Crystal record: WMoRuCo3 (R3m)

This crystal was modelled from NbMoRuCo3 (R3m; itself made from NbCo2 by substitution) by replacing Nb by W.

How was it computed?
r2SCAN: meta-GGA DFT (VASP), gave the structure
PBEsol: plane-wave DFT (VASP), relaxed for itself
PET-OMat-S: machine-learned potential, relaxed for itself

Computing times, on virtual CPUs of a shared Intel Xeon server
Method | k-points | One run
r2SCAN (VASP) | 10×10×10 | not given
r2SCAN (GPAW) | 10×10×10 | 8.3 min on 8 CPUs
PBEsol (VASP) | 10×10×10 | not given
MGGAC (VASP) | 10×10×10 | not given
PET-OMat-S | n/a | under 1 s on 1 CPU
PBEsol+DMFT (w2dynamics) | 12×12×12 | not given
One run is the wall time to compute the 6-atom cell from scratch, at fixed geometry with those k-points, plus any analysis of its bands, orbitals and charges, which differs between methods. DMFT's k-points and times are for primitive cells, which can have fewer atoms, and one run covers its bands and all the iterations of its loop.

A machine-learned potential finds that this structure, once disturbed, distorts and gains at least 20 meV per atom. r2SCAN tends to overstate a metal's moments. The density of states is a broadened average over interpolated bands, and can be 20% or more from the value at the Fermi level itself. Bulk WMoRuCo3 was computed with parallel spins. At its relaxed geometry under PBEsol, one antiparallel start ends within 15 meV per magnetic atom, so the true order is left open. That test may not hold for r2SCAN, which finds much larger moments.

What does the calculation predict?
Property | Method and value
Formation energy (eV/atom) | r2SCAN gives 0.121, PBEsol gives 0.065, PET-OMat-S gives 0.088
Spin moment per atom (μB) | r2SCAN gives 0.89, PBEsol gives 0.37
Volume per atom (Å³) | r2SCAN gives 12.90, PBEsol gives 12.39, PET-OMat-S gives 12.75
Density of states at E_F (states/eV per atom) | r2SCAN gives 0.86, PBEsol gives 1.53

It has no band gap in r2SCAN. Dynamical mean-field theory (PBEsol+DMFT in w2dynamics; U = 7.3 eV and J = 0.88 eV on Co d; U = 3.2 eV and J = 0.53 eV on Mo d; U = 4.7 eV and J = 0.62 eV on Ru d) describes the paramagnet at 600 K. Such results depend on U and J. The paramagnet is a Fermi liquid. It has a mass enhancement of 1.5 and no large unscreened d moment.

What is known of its stability?
At 0 K, PET-OMat-S finds it unstable, with imaginary vibration at the zone centre (down to 87i cm⁻¹). In r2SCAN it is unstable against its elements.

Where are the atoms?
The crystal is trigonal (R3m). Its primitive cell in extended XYZ format, in Å:
6
Lattice="2.3489 1.3561 4.0501 -2.3489 1.3561 4.0501 0 -2.7122 4.0501" pbc="T T T"
Co 1.173 0.677 6.581
Co 0 -1.355 6.581
Co -1.173 0.677 6.581
W 0 0 9.199
Mo 0 0 12.071
Ru 0 0 4.552